Crystal record: EuZnGa2 (Cmcm)

EuZnGa2 was modelled from SrZnGa2 (Cmcm) by replacing Sr by Eu.

Method
Structure relaxed by PBEsol in the program VASP. Also run on that structure: mBEEF (VASP). Relaxed separately: the machine-learned potential MACE-MPA-0.

Computing times, on virtual CPUs of a shared Intel Xeon server
Method | k-points | One run
PBEsol (VASP) | 8×8×5 | 5 min on 16 CPUs
mBEEF (VASP) | 8×8×5 | 19 min on 16 CPUs
MACE-MPA-0 | n/a | under 1 s on 1 CPU
One run is the wall time to compute the 8-atom cell from scratch, at fixed geometry with those k-points, plus any analysis of its bands, orbitals and charges, which differs between methods.

PBEsol: Without U the 4f levels lie too near the Fermi level. mBEEF: Without U the 4f levels lie too near the Fermi level. mBEEF is a meta-GGA that was fitted to molecules, solids and adsorption together. The density of states is a broadened average over interpolated bands, and can be 20% or more from the value at the Fermi level itself. The spins were started parallel, and another order may lie lower.

Properties
Property | PBEsol | MACE-MPA-0 | mBEEF
Formation energy (eV/atom) | −0.472 | −0.430 | n/a
Spin moment per atom (μB) | 1.75 | n/a | 1.80
Volume per atom (Å³) | 19.15 | 20.56 | n/a
Bulk modulus (GPa) | n/a | 48 | n/a
Density of states at E_F (states/eV per atom) | 1.00 | n/a | 0.47

It has no band gap in PBEsol, and the states at the Fermi level are mainly Eu f.

Stability
At 0 K, MACE-MPA-0 finds no imaginary vibration in a supercell of 64 atoms.

Structure
data_EuZnGa2
_symmetry_space_group_name_H-M 'Cmcm'
_symmetry_Int_Tables_number 63
_cell_length_a 4.508
_cell_length_b 10.33
_cell_length_c 6.579
_cell_angle_alpha 90
_cell_angle_beta 90
_cell_angle_gamma 90
loop_
_atom_site_label
_atom_site_fract_x
_atom_site_fract_y
_atom_site_fract_z
Zn1 0 0.1997 0.25
Ga1 0 0.6199 0.0535
Eu1 0 0.0989 0.75